Relaxed structures: Au7Ni2

In Au7Ni2, every Ni atom was replaced by Zn, Ag or Pt. Each began in the structure of Au7Ni2, and the atoms and the lattice relaxed within its symmetry.

Au7Zn2 (P-31m), relaxed in PBEsol:
{"group": "P-31m", "cell": {"a": 5.052, "c": 6.692}, "sites": [["Au", "1a", 0, 0, 0], ["Au", "6k", 0, 0.3437, 0.3229], ["Zn", "2c", "1/3", "2/3", 0]]}

Au7Zn2 (P-31m), relaxed in HSE06:
{"group": "P-31m", "cell": {"a": 5.11, "c": 6.765}, "sites": [["Au", "1a", 0, 0, 0], ["Au", "6k", 0, 0.3437, 0.323], ["Zn", "2c", "1/3", "2/3", 0]]}

Au7Ag2 (P-31m), relaxed in r2SCAN:
{"group": "P-31m", "cell": {"a": 5.038, "c": 7.154}, "sites": [["Ag", "2c", "1/3", "2/3", 0], ["Au", "1a", 0, 0, 0], ["Au", "6k", 0, 0.334, 0.3307]]}

Au7Ag2 (P-31m), relaxed in PBEsol:
{"group": "P-31m", "cell": {"a": 4.995, "c": 7.039}, "sites": [["Ag", "2c", "1/3", "2/3", 0], ["Au", "1a", 0, 0, 0], ["Au", "6k", 0, 0.334, 0.3313]]}

Au7Ag2 (P-31m), relaxed in HSE06:
{"group": "P-31m", "cell": {"a": 5.051, "c": 7.156}, "sites": [["Ag", "2c", "1/3", "2/3", 0], ["Au", "1a", 0, 0, 0], ["Au", "6k", 0, 0.3335, 0.3316]]}

Au7Pt2 (P-31m), relaxed in PBEsol:
{"group": "P-31m", "cell": {"a": 4.945, "c": 7.015}, "sites": [["Au", "1a", 0, 0, 0], ["Au", "6k", 0, 0.3347, 0.3312], ["Pt", "2c", "1/3", "2/3", 0]]}

Au7Pt2 (P-31m), relaxed in HSE06:
{"group": "P-31m", "cell": {"a": 4.99, "c": 7.071}, "sites": [["Au", "1a", 0, 0, 0], ["Au", "6k", 0, 0.335, 0.3307], ["Pt", "2c", "1/3", "2/3", 0]]}

Au7Zn2 (P-31m), held on the lattice of Au7Ni2, relaxed in r2SCAN:
{"group": "P-31m", "cell": {"a": 4.96, "c": 6.797}, "sites": [["Au", "1a", 0, 0, 0], ["Au", "6k", 0, 0.3421, 0.3227], ["Zn", "2c", "1/3", "2/3", 0]]}

Au7Zn2 (P-31m), held on the lattice of Au7Ni2, relaxed in PBEsol:
{"group": "P-31m", "cell": {"a": 4.908, "c": 6.758}, "sites": [["Au", "1a", 0, 0, 0], ["Au", "6k", 0, 0.3408, 0.3238], ["Zn", "2c", "1/3", "2/3", 0]]}

Au7Zn2 (P-31m), held on the lattice of Au7Ni2, relaxed in HSE06:
{"group": "P-31m", "cell": {"a": 4.955, "c": 6.82}, "sites": [["Au", "1a", 0, 0, 0], ["Au", "6k", 0, 0.3407, 0.324], ["Zn", "2c", "1/3", "2/3", 0]]}
